Relaxed structures: MoRu5

Hydrostatic pressure was applied to MoRu5. The atoms and the lattice relaxed at each pressure.

MoRu5 (Cmmm), relaxed in LDA (Quantum ESPRESSO):
{"group": "Cmmm", "cell": {"a": 3.768, "b": 11.364, "c": 3.766}, "sites": [["Mo", "2a", 0, 0, 0], ["Ru", "2c", 0, 0.5, 0.5], ["Ru", "4i", 0, 0.331, 0], ["Ru", "4j", 0, 0.1682, 0.5]]}

MoRu5 (Cmmm), relaxed in vdW-DF2 (VASP):
{"group": "Cmmm", "cell": {"a": 3.927, "b": 11.841, "c": 3.926}, "sites": [["Mo", "2a", 0, 0, 0], ["Ru", "2c", 0, 0.5, 0.5], ["Ru", "4i", 0, 0.3317, 0], ["Ru", "4j", 0, 0.1677, 0.5]]}

MoRu5 (Cmmm), relaxed in revTPSS (VASP):
{"group": "Cmmm", "cell": {"a": 3.794, "b": 11.448, "c": 3.792}, "sites": [["Mo", "2a", 0, 0, 0], ["Ru", "2c", 0, 0.5, 0.5], ["Ru", "4i", 0, 0.3306, 0], ["Ru", "4j", 0, 0.1685, 0.5]]}

MoRu5 (Cmmm), relaxed in vdW-DF-cx (SIESTA):
{"group": "Cmmm", "cell": {"a": 3.804, "b": 11.47, "c": 3.804}, "sites": [["Mo", "2a", 0, 0, 0], ["Ru", "2c", 0, 0.5, 0.5], ["Ru", "4i", 0, 0.3312, 0], ["Ru", "4j", 0, 0.1681, 0.5]]}

MoRu5 (Cmmm), at 1.5 GPa, relaxed in r2SCAN (VASP):
{"group": "Cmmm", "cell": {"a": 3.806, "b": 11.495, "c": 3.803}, "sites": [["Mo", "2a", 0, 0, 0], ["Ru", "2c", 0, 0.5, 0.5], ["Ru", "4i", 0, 0.3308, 0], ["Ru", "4j", 0, 0.1682, 0.5]]}

MoRu5 (Cmmm), at 1.5 GPa, relaxed in PBEsol (VASP):
{"group": "Cmmm", "cell": {"a": 3.785, "b": 11.417, "c": 3.784}, "sites": [["Mo", "2a", 0, 0, 0], ["Ru", "2c", 0, 0.5, 0.5], ["Ru", "4i", 0, 0.331, 0], ["Ru", "4j", 0, 0.1682, 0.5]]}

MoRu5 (Cmmm), at 1.5 GPa, relaxed in revTPSS (VASP):
{"group": "Cmmm", "cell": {"a": 3.788, "b": 11.431, "c": 3.786}, "sites": [["Mo", "2a", 0, 0, 0], ["Ru", "2c", 0, 0.5, 0.5], ["Ru", "4i", 0, 0.3307, 0], ["Ru", "4j", 0, 0.1685, 0.5]]}

MoRu5 (Cmmm), at 1.5 GPa, relaxed in vdW-DF-cx (SIESTA):
{"group": "Cmmm", "cell": {"a": 3.799, "b": 11.452, "c": 3.798}, "sites": [["Mo", "2a", 0, 0, 0], ["Ru", "2c", 0, 0.5, 0.5], ["Ru", "4i", 0, 0.3312, 0], ["Ru", "4j", 0, 0.1681, 0.5]]}

MoRu5 (Cmmm), at 3 GPa, relaxed in r2SCAN (VASP):
{"group": "Cmmm", "cell": {"a": 3.8, "b": 11.478, "c": 3.798}, "sites": [["Mo", "2a", 0, 0, 0], ["Ru", "2c", 0, 0.5, 0.5], ["Ru", "4i", 0, 0.3308, 0], ["Ru", "4j", 0, 0.1682, 0.5]]}

MoRu5 (Cmmm), at 3 GPa, relaxed in PBEsol (VASP):
{"group": "Cmmm", "cell": {"a": 3.779, "b": 11.4, "c": 3.778}, "sites": [["Mo", "2a", 0, 0, 0], ["Ru", "2c", 0, 0.5, 0.5], ["Ru", "4i", 0, 0.331, 0], ["Ru", "4j", 0, 0.1682, 0.5]]}

MoRu5 (Cmmm), at 3 GPa, relaxed in revTPSS (VASP):
{"group": "Cmmm", "cell": {"a": 3.783, "b": 11.414, "c": 3.781}, "sites": [["Mo", "2a", 0, 0, 0], ["Ru", "2c", 0, 0.5, 0.5], ["Ru", "4i", 0, 0.3307, 0], ["Ru", "4j", 0, 0.1685, 0.5]]}

MoRu5 (Cmmm), at 3 GPa, relaxed in vdW-DF-cx (SIESTA):
{"group": "Cmmm", "cell": {"a": 3.793, "b": 11.435, "c": 3.792}, "sites": [["Mo", "2a", 0, 0, 0], ["Ru", "2c", 0, 0.5, 0.5], ["Ru", "4i", 0, 0.3312, 0], ["Ru", "4j", 0, 0.1681, 0.5]]}

MoRu5 (Cmmm), at 6 GPa, relaxed in r2SCAN (VASP):
{"group": "Cmmm", "cell": {"a": 3.789, "b": 11.443, "c": 3.787}, "sites": [["Mo", "2a", 0, 0, 0], ["Ru", "2c", 0, 0.5, 0.5], ["Ru", "4i", 0, 0.3309, 0], ["Ru", "4j", 0, 0.1682, 0.5]]}

MoRu5 (Cmmm), at 6 GPa, relaxed in PBEsol (VASP):
{"group": "Cmmm", "cell": {"a": 3.769, "b": 11.367, "c": 3.768}, "sites": [["Mo", "2a", 0, 0, 0], ["Ru", "2c", 0, 0.5, 0.5], ["Ru", "4i", 0, 0.331, 0], ["Ru", "4j", 0, 0.1681, 0.5]]}

MoRu5 (Cmmm), at 6 GPa, relaxed in LDA (Quantum ESPRESSO):
{"group": "Cmmm", "cell": {"a": 3.747, "b": 11.301, "c": 3.746}, "sites": [["Mo", "2a", 0, 0, 0], ["Ru", "2c", 0, 0.5, 0.5], ["Ru", "4i", 0, 0.3311, 0], ["Ru", "4j", 0, 0.1681, 0.5]]}

MoRu5 (Cmmm), at 6 GPa, relaxed in vdW-DF2 (VASP):
{"group": "Cmmm", "cell": {"a": 3.896, "b": 11.748, "c": 3.895}, "sites": [["Mo", "2a", 0, 0, 0], ["Ru", "2c", 0, 0.5, 0.5], ["Ru", "4i", 0, 0.3316, 0], ["Ru", "4j", 0, 0.1677, 0.5]]}

MoRu5 (Cmmm), at 6 GPa, relaxed in revTPSS (VASP):
{"group": "Cmmm", "cell": {"a": 3.772, "b": 11.381, "c": 3.77}, "sites": [["Mo", "2a", 0, 0, 0], ["Ru", "2c", 0, 0.5, 0.5], ["Ru", "4i", 0, 0.3307, 0], ["Ru", "4j", 0, 0.1685, 0.5]]}

MoRu5 (Cmmm), at 6 GPa, relaxed in vdW-DF-cx (SIESTA):
{"group": "Cmmm", "cell": {"a": 3.782, "b": 11.405, "c": 3.78}, "sites": [["Mo", "2a", 0, 0, 0], ["Ru", "2c", 0, 0.5, 0.5], ["Ru", "4i", 0, 0.3312, 0], ["Ru", "4j", 0, 0.1681, 0.5]]}
